Relaxed structures: CaTlSbCl6

Films of CaTlSbCl6 with (11-20) faces were cut to different thicknesses. Each has the bulk's composition, and bare surfaces. Indices refer to the conventional cell of the ordered crystal (P312). The in-plane lattice was held at the bulk's, and all atoms relaxed.

CaTlSbCl6 (P312), relaxed in PBEsol (VASP):
{"group": "P312", "cell": {"a": 6.991, "c": 6.716}, "sites": [["Ca", "1d", "1/3", "2/3", 0.5], ["Cl", "6l", 0.3712, 0.0075, 0.7251], ["Sb", "1f", "2/3", "1/3", 0.5], ["Tl", "1a", 0, 0, 0]]}

The (11-20) surface of CaTlSbCl6 (P312), 3.5 Å film, relaxed in HSE06 (VASP):
9
Lattice="6.9907 0 0 0 12.2581 0 0 0 15.647" pbc="T T F"
Cl 2.536 0.077 6.227
Cl 5.273 3.538 6.708
Cl 5.089 8.839 6.902
Ca 3.495 2.042 7.823
Tl 0 5.544 7.823
Sb 3.495 10.409 7.823
Cl 1.902 8.839 8.745
Cl 1.718 3.538 8.939
Cl 4.455 0.077 9.42

The (11-20) surface of CaTlSbCl6 (P312), 3.5 Å film, relaxed in PBEsol (VASP):
9
Lattice="6.7175 0 0 0 12.1086 0 0 0 15.647" pbc="T T F"
Cl 2.419 0.067 6.239
Cl 5.09 3.524 6.691
Cl 4.99 8.688 6.925
Ca 3.359 2.021 7.823
Tl 0 5.543 7.823
Sb 3.359 10.257 7.823
Cl 1.727 8.688 8.722
Cl 1.628 3.524 8.955
Cl 4.299 0.067 9.408

The (11-20) surface of CaTlSbCl6 (P312), 3.5 Å film, relaxed in r2SCAN (VASP):
9
Lattice="6.7845 0 0 0 12.2173 0 0 0 15.647" pbc="T T F"
Cl 2.404 0.07 6.243
Cl 5.143 3.544 6.679
Cl 4.998 8.778 6.9
Ca 3.392 2.035 7.823
Tl 0 5.588 7.823
Sb 3.392 10.355 7.823
Cl 1.787 8.778 8.747
Cl 1.642 3.544 8.968
Cl 4.38 0.07 9.404

The (11-20) surface of CaTlSbCl6 (P312), 7.0 Å film, relaxed in HSE06 (VASP):
18
Lattice="6.9907 0 0 0 12.2581 0 0 0 19.1408" pbc="T T F"
Cl 4.535 8.602 6.194
Cl 4.648 3.803 6.656
Cl 4.837 12.089 6.708
Sb 3.236 10.252 7.404
Tl 6.185 6.117 7.504
Ca 3.968 1.92 8.287
Cl 1.683 8.293 8.572
Cl 1.965 0.215 8.807
Cl 4.579 10 9.39
Cl 2.411 3.871 9.751
Cl 5.026 6.344 10.333
Cl 5.308 2.164 10.568
Ca 3.023 8.049 10.854
Tl 0.806 12.246 11.637
Sb 3.755 4.123 11.737
Cl 2.154 5.96 12.433
Cl 2.343 9.932 12.485
Cl 2.456 2.473 12.946

The (11-20) surface of CaTlSbCl6 (P312), 7.0 Å film, relaxed in PBEsol (VASP):
18
Lattice="6.7175 0 0 0 12.1086 0 0 0 19.1408" pbc="T T F"
Cl 4.287 8.382 6.279
Cl 4.424 3.788 6.624
Cl 4.689 11.94 6.741
Tl 5.945 6.063 7.463
Sb 3.046 10.128 7.489
Ca 3.831 1.914 8.263
Cl 1.443 8.295 8.692
Cl 1.875 0.183 8.879
Cl 4.45 9.85 9.447
Cl 2.268 3.795 9.694
Cl 4.842 6.238 10.262
Cl 5.274 2.241 10.448
Ca 2.887 7.968 10.878
Tl 0.773 0.008 11.678
Sb 3.672 4.074 11.652
Cl 2.029 5.886 12.4
Cl 2.294 9.842 12.517
Cl 2.43 2.328 12.862

The (11-20) surface of CaTlSbCl6 (P312), 7.0 Å film, relaxed in r2SCAN (VASP):
18
Lattice="6.7845 0 0 0 12.2173 0 0 0 19.1408" pbc="T T F"
Cl 4.509 3.854 6.544
Cl 4.496 8.4 6.511
Cl 4.832 12.007 6.78
Sb 3.179 10.197 7.522
Tl 6.21 5.955 7.626
Ca 3.851 1.955 8.165
Cl 1.88 0.229 8.786
Cl 1.489 8.438 8.776
Cl 2.316 3.944 9.572
Cl 4.469 10.052 9.569
Cl 5.296 2.329 10.365
Cl 4.904 6.338 10.355
Ca 2.933 8.063 10.976
Tl 0.574 12.063 11.515
Sb 3.605 4.089 11.619
Cl 1.953 5.898 12.361
Cl 2.288 2.292 12.63
Cl 2.275 9.962 12.596

The (11-20) surface of CaTlSbCl6 (P312), 10.5 Å film, relaxed in HSE06 (VASP):
27
Lattice="6.9907 0 0 0 12.2581 0 0 0 22.6346" pbc="T T F"
Cl 5.145 3.671 6.436
Cl 4.548 8.356 6.826
Cl 4.779 11.965 6.756
Tl 6.619 5.825 7.624
Sb 3.217 10.194 7.736
Ca 3.796 2.014 7.927
Cl 1.942 0.229 8.776
Cl 2.208 4.009 9.006
Cl 1.734 8.562 9.308
Cl 4.646 10.247 9.719
Cl 5.176 2.335 10.225
Cl 5.022 6.09 10.421
Tl 0 0.03 11.317
Sb 3.495 4.144 11.317
Ca 3.495 8.184 11.317
Cl 1.968 6.09 12.214
Cl 1.815 2.335 12.409
Cl 2.345 10.247 12.915
Cl 5.256 8.562 13.327
Cl 4.783 4.009 13.629
Cl 5.048 0.229 13.859
Ca 3.194 2.014 14.707
Sb 3.774 10.194 14.899
Tl 0.372 5.825 15.011
Cl 2.443 8.356 15.808
Cl 2.212 11.965 15.879
Cl 1.846 3.671 16.199

The (11-20) surface of CaTlSbCl6 (P312), 10.5 Å film, relaxed in PBEsol (VASP):
27
Lattice="6.7175 0 0 0 12.1086 0 0 0 22.6346" pbc="T T F"
Cl 4.973 3.694 6.536
Cl 4.635 11.831 6.8
Cl 4.384 8.171 6.96
Tl 6.403 5.842 7.726
Sb 3.049 10.074 7.799
Ca 3.66 1.993 7.955
Cl 1.793 0.218 8.784
Cl 2.037 3.918 9.034
Cl 1.543 8.521 9.394
Cl 4.488 10.152 9.793
Cl 5.01 2.243 10.252
Cl 4.883 6.024 10.414
Sb 3.359 4.056 11.317
Ca 3.359 8.081 11.317
Tl 0 12.023 11.317
Cl 1.835 6.024 12.221
Cl 1.708 2.243 12.382
Cl 2.23 10.152 12.842
Cl 5.174 8.521 13.24
Cl 4.68 3.918 13.6
Cl 4.924 0.218 13.85
Ca 3.057 1.993 14.679
Sb 3.669 10.074 14.835
Tl 0.314 5.842 14.909
Cl 2.334 8.171 15.674
Cl 2.083 11.831 15.835
Cl 1.745 3.694 16.098

The (11-20) surface of CaTlSbCl6 (P312), 10.5 Å film, relaxed in r2SCAN (VASP):
27
Lattice="6.7845 0 0 0 12.2173 0 0 0 22.6346" pbc="T T F"
Cl 5.072 3.71 6.503
Cl 4.677 11.909 6.773
Cl 4.386 8.262 6.918
Tl 6.525 5.905 7.682
Sb 3.069 10.165 7.757
Ca 3.712 2.013 7.923
Cl 1.834 0.244 8.782
Cl 2.081 3.968 9.013
Cl 1.552 8.602 9.386
Cl 4.506 10.229 9.747
Cl 5.057 2.275 10.252
Cl 4.923 6.07 10.396
Sb 3.392 4.094 11.317
Ca 3.392 8.143 11.317
Tl 0 12.098 11.317
Cl 1.862 6.07 12.238
Cl 1.727 2.275 12.383
Cl 2.279 10.229 12.888
Cl 5.233 8.602 13.249
Cl 4.704 3.968 13.621
Cl 4.95 0.244 13.853
Ca 3.073 2.013 14.711
Sb 3.716 10.165 14.878
Tl 0.26 5.905 14.953
Cl 2.399 8.262 15.717
Cl 2.108 11.909 15.862
Cl 1.713 3.71 16.131

The (11-20) surface of CaTlSbCl6 (P312), 14.0 Å film, relaxed in HSE06 (VASP):
36
Lattice="6.9907 0 0 0 12.2581 0 0 0 26.1284" pbc="T T F"
Cl 4.687 3.851 6.49
Cl 5.012 8.547 6.659
Cl 4.917 12.11 6.815
Tl 6.504 5.785 7.641
Sb 3.437 10.165 7.553
Ca 3.644 2.005 7.986
Cl 1.832 0.094 8.542
Cl 1.957 8.272 8.807
Cl 1.951 3.784 9.339
Cl 4.622 10.236 9.679
Cl 5.022 2.262 10.274
Cl 4.913 6.087 10.349
Ca 3.294 8.159 11.137
Tl 0.265 0.171 11.194
Sb 3.441 4.114 11.435
Cl 1.924 6.073 12.278
Cl 1.94 10.087 12.496
Cl 1.989 2.391 12.816
Cl 5.001 8.52 13.312
Cl 5.051 3.958 13.632
Cl 5.067 12.202 13.851
Sb 3.55 10.243 14.693
Tl 6.726 6.3 14.934
Ca 3.697 2.03 14.992
Cl 2.078 12.216 15.779
Cl 1.969 8.391 15.855
Cl 2.369 4.107 16.449
Cl 5.04 9.914 16.789
Cl 5.034 2.143 17.321
Cl 5.159 6.223 17.586
Ca 3.347 8.134 18.143
Tl 0.487 11.914 18.487
Sb 3.554 4.036 18.576
Cl 2.074 5.981 19.314
Cl 1.979 2.418 19.47
Cl 2.304 9.98 19.638

The (11-20) surface of CaTlSbCl6 (P312), 14.0 Å film, relaxed in PBEsol (VASP):
36
Lattice="6.7175 0 0 0 12.1086 0 0 0 26.1284" pbc="T T F"
Cl 4.524 3.841 6.594
Cl 4.856 8.349 6.848
Cl 4.775 11.977 6.905
Sb 3.272 10.042 7.668
Tl 6.326 5.737 7.757
Ca 3.473 1.983 8.02
Cl 1.693 0.051 8.585
Cl 1.73 8.252 8.955
Cl 1.717 3.678 9.319
Cl 4.463 10.149 9.815
Cl 4.803 2.222 10.319
Cl 4.705 5.997 10.351
Tl 0.21 0.145 11.239
Ca 3.16 8.073 11.194
Sb 3.229 4.058 11.428
Cl 1.734 6.052 12.302
Cl 1.854 9.998 12.584
Cl 1.802 2.32 12.842
Cl 4.915 8.374 13.286
Cl 4.864 3.943 13.544
Cl 4.984 12.106 13.827
Sb 3.489 10.112 14.7
Ca 3.558 2.019 14.934
Tl 6.508 6.199 14.889
Cl 1.914 8.276 15.809
Cl 2.013 12.051 15.778
Cl 2.254 4.095 16.314
Cl 5 9.732 16.81
Cl 4.987 2.198 17.173
Cl 5.024 6.106 17.544
Ca 3.245 8.038 18.108
Tl 0.392 11.791 18.372
Sb 3.445 3.987 18.46
Cl 1.942 5.923 19.223
Cl 1.862 2.295 19.281
Cl 2.194 9.895 19.534

The (11-20) surface of CaTlSbCl6 (P312), 14.0 Å film, relaxed in r2SCAN (VASP):
36
Lattice="6.7845 0 0 0 12.2173 0 0 0 26.1284" pbc="T T F"
Cl 4.563 3.89 6.542
Cl 4.935 8.465 6.807
Cl 4.837 12.079 6.867
Sb 3.333 10.135 7.602
Tl 6.447 5.777 7.695
Ca 3.505 2.009 7.968
Cl 1.723 0.065 8.536
Cl 1.788 8.318 8.909
Cl 1.749 3.716 9.311
Cl 4.497 10.25 9.76
Cl 4.848 2.237 10.287
Cl 4.776 6.042 10.323
Tl 0.206 0.122 11.201
Ca 3.221 8.136 11.174
Sb 3.28 4.091 11.417
Cl 1.787 6.094 12.292
Cl 1.876 10.059 12.575
Cl 1.826 2.362 12.824
Cl 4.959 8.471 13.305
Cl 4.909 3.951 13.553
Cl 4.998 12.203 13.837
Sb 3.505 10.2 14.711
Tl 6.579 6.23 14.927
Ca 3.564 2.028 14.955
Cl 1.937 8.345 15.842
Cl 2.008 12.151 15.806
Cl 2.288 4.141 16.368
Cl 5.036 9.825 16.817
Cl 4.996 2.21 17.219
Cl 5.062 6.174 17.592
Ca 3.28 8.117 18.16
Tl 0.338 11.886 18.433
Sb 3.451 4.026 18.526
Cl 1.85 2.357 19.321
Cl 1.948 5.97 19.261
Cl 2.222 9.998 19.587
